Computed properties of MgZrRhZn (F-43m)

The starting structure is a calculated one from the Alexandria database (agm001369821).

r2SCAN: meta-GGA DFT (our DFT code), gave the structure
PBEsol: plane-wave DFT (our DFT code), relaxed for itself

Computing times, on virtual CPUs of a shared AMD EPYC server
Method | k-points | One run
r2SCAN (our DFT code) | 9×9×9 | 27 s on 1 CPU
PBEsol (our DFT code) | 9×9×9 | 11 s on 1 CPU
r2SCAN-L (VASP) | 9×9×9 | not given
rSCAN (VASP) | 9×9×9 | not given
N12-SX (VASP) | 8×8×8 | not given
HSE06 (our DFT code) | 7×7×7 | 49 s on 2 CPUs
PBEsol+DMFT (w2dynamics) | 16×16×16 | not given
One run is the wall time to compute the 4-atom cell from scratch, at fixed geometry with those k-points, plus any analysis of its bands, orbitals and charges, which differs between methods. N12-SX (VASP) takes its exact exchange from every second k-point along each axis. DMFT's k-points and times are for primitive cells, which can have fewer atoms, and one run covers its bands and all the iterations of its loop.

The plasma energy is the unscreened one, from the bands' slopes on the Fermi surface, which was sampled on a fine grid of its own, and not on the k-mesh. It is not the plasmon's energy, which is shifted by transitions between bands. Among metals that have been measured, Drude fits to optical data mostly come within 10% of such values for simple and noble metals. They are up to about 40% lower for transition metals and their compounds, and lower still for strongly correlated ones. The resistivity is only the part that phonons cause in a perfect, ordered crystal, by the Boltzmann equation with harmonic phonons and no thermal expansion. ABINIT's is scaled to our DFT code's PBEsol plasma energy. In tests, half of 74 compounds measured 1.1 to 2 times r2SCAN's value, or 1.2 to 2.1 times PBEsol's, in part from their defects. A quarter measured more, carbides often several times as much, and a few about a third less than was computed. With a mean free path under about 3 nm a real metal's resistivity begins to saturate. That is left out, and may be why PBEsol puts titanium's and vanadium's about 25% high. Vanadium's is 60% high in r2SCAN, which makes its coupling too strong.

{"space_group": "F-43m (No. 216)", "abc_angstrom": [6.458, 6.458, 6.458], "angles": [90, 90, 90], "sites": [["Mg", "4a", 0, 0, 0], ["Zn", "4d", 0.25, 0.25, 0.75], ["Zr", "4b", 0, 0, 0.5], ["Rh", "4c", 0.25, 0.25, 0.25]]}

Formation energy (eV/atom): r2SCAN gives −0.499, PBEsol gives −0.450
Volume per atom (Å³): r2SCAN gives 16.84, PBEsol gives 16.53
Resistivity from phonons at 300 K (mean over directions), in μΩ cm: r2SCAN gives 35.1, PBEsol gives 36.5
Drude plasma energy (mean over directions), in eV: r2SCAN gives 4.61, PBEsol gives 4.51

It has no band gap in r2SCAN. It has none in N12-SX or HSE06 either. Dynamical mean-field theory (PBEsol+DMFT in w2dynamics; U = 4.5 eV and J = 0.67 eV on Rh d) describes the paramagnet at 600 K. Such results depend on U and J. The paramagnet is a Fermi liquid. It has a mass enhancement of 1.0 and no large unscreened d moment.

At 0 K, r2SCAN finds no imaginary vibration in a supercell of 256 atoms.